Relaxed structures: Rh2NiAl

One point defect at a time was put into Rh2NiAl: Ni-on-Al antisite; N interstitial. The perfect cell has 32 atoms. Its lattice was held, and the atoms relaxed.

Rh2NiAl (P4/mmm), relaxed in r2SCAN+rVV10:
{"group": "P4/mmm", "cell": {"a": 4.075, "c": 3.026}, "sites": [["Al", "1c", 0.5, 0.5, 0], ["Ni", "1a", 0, 0, 0], ["Rh", "2e", 0, 0.5, 0.5]]}

A neutral Ni-on-Al antisite in Rh2NiAl (P4/mmm), 32-atom cell, spin-polarized, relaxed in r2SCAN:
{"group": "I4/mmm", "cell": {"a": 8.172, "c": 12.144}, "sites": [["Al", "2b", 0, 0, 0.5], ["Al", "4c", 0, 0.5, 0], ["Al", "4d", 0, 0.5, 0.25], ["Al", "4e", 0, 0, 0.2499], ["Ni", "2a", 0, 0, 0], ["Ni", "8f", 0.25, 0.25, 0.25], ["Ni", "8h", 0.2478, 0.2478, 0], ["Rh", "16n", 0, 0.2492, 0.126], ["Rh", "16n", 0, 0.2503, 0.3755]]}

A neutral Ni-on-Al antisite in Rh2NiAl (P4/mmm), 32-atom cell, spin-polarized, relaxed in PBEsol:
{"group": "I4/mmm", "cell": {"a": 8.137, "c": 12.142}, "sites": [["Al", "2a", 0, 0, 0], ["Al", "4c", 0, 0.5, 0], ["Al", "4d", 0, 0.5, 0.25], ["Al", "4e", 0, 0, 0.2512], ["Ni", "2b", 0, 0, 0.5], ["Ni", "8f", 0.25, 0.25, 0.25], ["Ni", "8h", 0.247, 0.247, 0.5], ["Rh", "16n", 0, 0.2496, 0.3749], ["Rh", "16n", 0, 0.2497, 0.1245]]}

A neutral Ni-on-Al antisite in Rh2NiAl (P4/mmm), 32-atom cell, spin-polarized, relaxed in r2SCAN+rVV10:
{"group": "I4/mmm", "cell": {"a": 8.151, "c": 12.105}, "sites": [["Al", "2b", 0, 0, 0.5], ["Al", "4c", 0, 0.5, 0], ["Al", "4d", 0, 0.5, 0.25], ["Al", "4e", 0, 0, 0.25], ["Ni", "2a", 0, 0, 0], ["Ni", "8f", 0.25, 0.25, 0.25], ["Ni", "8h", 0.2478, 0.2478, 0], ["Rh", "16n", 0, 0.2491, 0.1259], ["Rh", "16n", 0, 0.2503, 0.3755]]}

A neutral N interstitial in Rh2NiAl (P4/mmm), 32-atom cell, relaxed in r2SCAN:
{"group": "I4/mmm", "cell": {"a": 8.172, "c": 12.144}, "sites": [["Al", "16m", 0.2474, 0.2474, 0.1268], ["N", "2b", 0, 0, 0.5], ["Ni", "4e", 0, 0, 0.1276], ["Ni", "4e", 0, 0, 0.3572], ["Ni", "8g", 0, 0.5, 0.1229], ["Rh", "8i", 0, 0.2495, 0], ["Rh", "8j", 0, 0.2494, 0.5], ["Rh", "16n", 0, 0.2556, 0.2479]]}

A neutral N interstitial in Rh2NiAl (P4/mmm), 32-atom cell, relaxed in PBEsol:
{"group": "I4/mmm", "cell": {"a": 8.137, "c": 12.142}, "sites": [["Al", "16m", 0.2477, 0.2477, 0.3733], ["N", "2a", 0, 0, 0], ["Ni", "4e", 0, 0, 0.143], ["Ni", "4e", 0, 0, 0.3722], ["Ni", "8g", 0, 0.5, 0.1227], ["Rh", "8i", 0, 0.2489, 0], ["Rh", "8j", 0, 0.2491, 0.5], ["Rh", "16n", 0, 0.2558, 0.2523]]}

A neutral N interstitial in Rh2NiAl (P4/mmm), 32-atom cell, relaxed in r2SCAN+rVV10:
{"group": "I4/mmm", "cell": {"a": 8.151, "c": 12.105}, "sites": [["Al", "16m", 0.2475, 0.2475, 0.1268], ["N", "2b", 0, 0, 0.5], ["Ni", "4e", 0, 0, 0.1276], ["Ni", "4e", 0, 0, 0.3571], ["Ni", "8g", 0, 0.5, 0.1229], ["Rh", "8i", 0, 0.2494, 0], ["Rh", "8j", 0, 0.2495, 0.5], ["Rh", "16n", 0, 0.2556, 0.2479]]}
